Relaxed structures: SrVO3

In SrVO3, every Sr atom was replaced by Ca or Pb. Each began in the structure of SrVO3, and the atoms and the lattice relaxed within its symmetry.

SrVO3 (Pm-3m), spin-polarized, unstable to distortion according to a learned potential, relaxed in AM05+U (VASP):
{"group": "Pm-3m", "cell": {"a": 3.864}, "sites": [["O", "3c", 0, 0.5, 0.5], ["Sr", "1a", 0, 0, 0], ["V", "1b", 0.5, 0.5, 0.5]]}

SrVO3 (Pm-3m), spin-polarized, unstable to distortion according to a learned potential, relaxed in r2SCAN+rVV10 (our DFT code):
{"group": "Pm-3m", "cell": {"a": 3.831}, "sites": [["O", "3c", 0, 0.5, 0.5], ["Sr", "1a", 0, 0, 0], ["V", "1b", 0.5, 0.5, 0.5]]}

SrVO3 (Pm-3m), spin-polarized, unstable to distortion according to a learned potential, relaxed in HSE06 (our DFT code):
{"group": "Pm-3m", "cell": {"a": 3.824}, "sites": [["O", "3c", 0, 0.5, 0.5], ["Sr", "1a", 0, 0, 0], ["V", "1b", 0.5, 0.5, 0.5]]}

CaVO3 (Pm-3m), spin-polarized, unstable to distortion according to a learned potential, relaxed in r2SCAN (our DFT code):
{"group": "Pm-3m", "cell": {"a": 3.78}, "sites": [["Ca", "1a", 0, 0, 0], ["O", "3c", 0, 0.5, 0.5], ["V", "1b", 0.5, 0.5, 0.5]]}

CaVO3 (Pm-3m), spin-polarized, unstable to distortion according to a learned potential, relaxed in AM05+U (VASP):
{"group": "Pm-3m", "cell": {"a": 3.806}, "sites": [["Ca", "1a", 0, 0, 0], ["O", "3c", 0, 0.5, 0.5], ["V", "1b", 0.5, 0.5, 0.5]]}

CaVO3 (Pm-3m), spin-polarized, unstable to distortion according to a learned potential, relaxed in r2SCAN+rVV10 (our DFT code):
{"group": "Pm-3m", "cell": {"a": 3.771}, "sites": [["Ca", "1a", 0, 0, 0], ["O", "3c", 0, 0.5, 0.5], ["V", "1b", 0.5, 0.5, 0.5]]}

PbVO3 (Pm-3m), spin-polarized, unstable to distortion according to a learned potential, relaxed in r2SCAN (our DFT code):
{"group": "Pm-3m", "cell": {"a": 3.874}, "sites": [["O", "3c", 0, 0.5, 0.5], ["Pb", "1a", 0, 0, 0], ["V", "1b", 0.5, 0.5, 0.5]]}

PbVO3 (Pm-3m), spin-polarized, unstable to distortion according to a learned potential, relaxed in AM05+U (VASP):
{"group": "Pm-3m", "cell": {"a": 3.88}, "sites": [["O", "3c", 0, 0.5, 0.5], ["Pb", "1a", 0, 0, 0], ["V", "1b", 0.5, 0.5, 0.5]]}

PbVO3 (Pm-3m), spin-polarized, unstable to distortion according to a learned potential, relaxed in r2SCAN+rVV10 (our DFT code):
{"group": "Pm-3m", "cell": {"a": 3.863}, "sites": [["O", "3c", 0, 0.5, 0.5], ["Pb", "1a", 0, 0, 0], ["V", "1b", 0.5, 0.5, 0.5]]}

PbVO3 (Pm-3m), spin-polarized, unstable to distortion according to a learned potential, relaxed in HSE06 (our DFT code):
{"group": "Pm-3m", "cell": {"a": 3.858}, "sites": [["O", "3c", 0, 0.5, 0.5], ["Pb", "1a", 0, 0, 0], ["V", "1b", 0.5, 0.5, 0.5]]}

CaVO3 (Pm-3m), held on the lattice of SrVO3, spin-polarized, relaxed in r2SCAN (our DFT code):
{"group": "Pm-3m", "cell": {"a": 3.841}, "sites": [["Ca", "1a", 0, 0, 0], ["O", "3c", 0, 0.5, 0.5], ["V", "1b", 0.5, 0.5, 0.5]]}

CaVO3 (Pm-3m), held on the lattice of SrVO3, spin-polarized, relaxed in PBEsol (our DFT code) (doubtful):
{"group": "Pm-3m", "cell": {"a": 3.81}, "sites": [["Ca", "1a", 0, 0, 0], ["O", "3c", 0, 0.5, 0.5], ["V", "1b", 0.5, 0.5, 0.5]]}

CaVO3 (Pm-3m), held on the lattice of SrVO3, spin-polarized, relaxed in AM05+U (VASP):
{"group": "Pm-3m", "cell": {"a": 3.863}, "sites": [["Ca", "1a", 0, 0, 0], ["O", "3c", 0, 0.5, 0.5], ["V", "1b", 0.5, 0.5, 0.5]]}

CaVO3 (Pm-3m), held on the lattice of SrVO3, spin-polarized, relaxed in r2SCAN+rVV10 (our DFT code):
{"group": "Pm-3m", "cell": {"a": 3.831}, "sites": [["Ca", "1a", 0, 0, 0], ["O", "3c", 0, 0.5, 0.5], ["V", "1b", 0.5, 0.5, 0.5]]}

CaVO3 (Pm-3m), held on the lattice of SrVO3, spin-polarized, relaxed in HSE06 (our DFT code):
{"group": "Pm-3m", "cell": {"a": 3.824}, "sites": [["Ca", "1a", 0, 0, 0], ["O", "3c", 0, 0.5, 0.5], ["V", "1b", 0.5, 0.5, 0.5]]}
